Relaxed structures: TiRh3

The amount of Lu in TiRh3 was varied, by putting it in place of one Ti atom in cells of 32 and 16 atoms. In each cell the atoms and the lattice relaxed.

Lu substituting for Ti in TiRh3 (Pm-3m), 12.5% Lu, relaxed in r2SCAN (our DFT code):
{"group": "Pm-3m", "cell": {"a": 7.681}, "sites": [["Lu", "1a", 0, 0, 0], ["Rh", "12i", 0, 0.2566, 0.2566], ["Rh", "12j", 0.2512, 0.2512, 0.5], ["Ti", "1b", 0.5, 0.5, 0.5], ["Ti", "3c", 0, 0.5, 0.5], ["Ti", "3d", 0, 0, 0.5]]}

Lu substituting for Ti in TiRh3 (Pm-3m), 12.5% Lu, relaxed in PBEsol (our DFT code):
{"group": "Pm-3m", "cell": {"a": 7.638}, "sites": [["Lu", "1a", 0, 0, 0], ["Rh", "12i", 0, 0.2563, 0.2563], ["Rh", "12j", 0.2511, 0.2511, 0.5], ["Ti", "1b", 0.5, 0.5, 0.5], ["Ti", "3c", 0, 0.5, 0.5], ["Ti", "3d", 0, 0, 0.5]]}

Lu substituting for Ti in TiRh3 (Pm-3m), 12.5% Lu, relaxed in r2SCAN+SOC (our DFT code):
{"group": "Pm-3m", "cell": {"a": 7.681}, "sites": [["Lu", "1a", 0, 0, 0], ["Rh", "12i", 0, 0.2565, 0.2565], ["Rh", "12j", 0.2512, 0.2512, 0.5], ["Ti", "1b", 0.5, 0.5, 0.5], ["Ti", "3c", 0, 0.5, 0.5], ["Ti", "3d", 0, 0, 0.5]]}

Lu substituting for Ti in TiRh3 (Pm-3m), 12.5% Lu, relaxed in HSE06 (our DFT code):
{"group": "Pm-3m", "cell": {"a": 7.648}, "sites": [["Lu", "1a", 0, 0, 0], ["Rh", "12i", 0, 0.2568, 0.2568], ["Rh", "12j", 0.2513, 0.2513, 0.5], ["Ti", "1b", 0.5, 0.5, 0.5], ["Ti", "3c", 0, 0.5, 0.5], ["Ti", "3d", 0, 0, 0.5]]}

Lu substituting for Ti in TiRh3 (Pm-3m), 12.5% Lu, relaxed in HSE12s (our DFT code):
{"group": "Pm-3m", "cell": {"a": 7.627}, "sites": [["Lu", "1a", 0, 0, 0], ["Rh", "12i", 0, 0.2569, 0.2569], ["Rh", "12j", 0.2514, 0.2514, 0.5], ["Ti", "1b", 0.5, 0.5, 0.5], ["Ti", "3c", 0, 0.5, 0.5], ["Ti", "3d", 0, 0, 0.5]]}

Lu substituting for Ti in TiRh3 (Pm-3m), 25% Lu, relaxed in r2SCAN (our DFT code):
{"group": "Im-3m", "cell": {"a": 7.722}, "sites": [["Lu", "2a", 0, 0, 0], ["Rh", "24h", 0, 0.256, 0.256], ["Ti", "6b", 0, 0, 0.5]]}

Lu substituting for Ti in TiRh3 (Pm-3m), 25% Lu, relaxed in PBEsol (our DFT code):
{"group": "Im-3m", "cell": {"a": 7.678}, "sites": [["Lu", "2a", 0, 0, 0], ["Rh", "24h", 0, 0.2559, 0.2559], ["Ti", "6b", 0, 0, 0.5]]}

Lu substituting for Ti in TiRh3 (Pm-3m), 25% Lu, relaxed in WC (GPAW):
{"group": "Im-3m", "cell": {"a": 7.713}, "sites": [["Lu", "2a", 0, 0, 0], ["Rh", "24h", 0, 0.2558, 0.2558], ["Ti", "6b", 0, 0, 0.5]]}

Lu substituting for Ti in TiRh3 (Pm-3m), 25% Lu, relaxed in r2SCAN+SOC (our DFT code):
{"group": "Im-3m", "cell": {"a": 7.722}, "sites": [["Lu", "2a", 0, 0, 0], ["Rh", "24h", 0, 0.2559, 0.2559], ["Ti", "6b", 0, 0, 0.5]]}

Lu substituting for Ti in TiRh3 (Pm-3m), 25% Lu, relaxed in HSE06 (our DFT code):
{"group": "Im-3m", "cell": {"a": 7.691}, "sites": [["Lu", "2a", 0, 0, 0], ["Rh", "24h", 0, 0.2558, 0.2558], ["Ti", "6b", 0, 0, 0.5]]}

Lu substituting for Ti in TiRh3 (Pm-3m), 25% Lu, relaxed in HSE12s (our DFT code):
{"group": "Im-3m", "cell": {"a": 7.67}, "sites": [["Lu", "2a", 0, 0, 0], ["Rh", "24h", 0, 0.2558, 0.2558], ["Ti", "6b", 0, 0, 0.5]]}
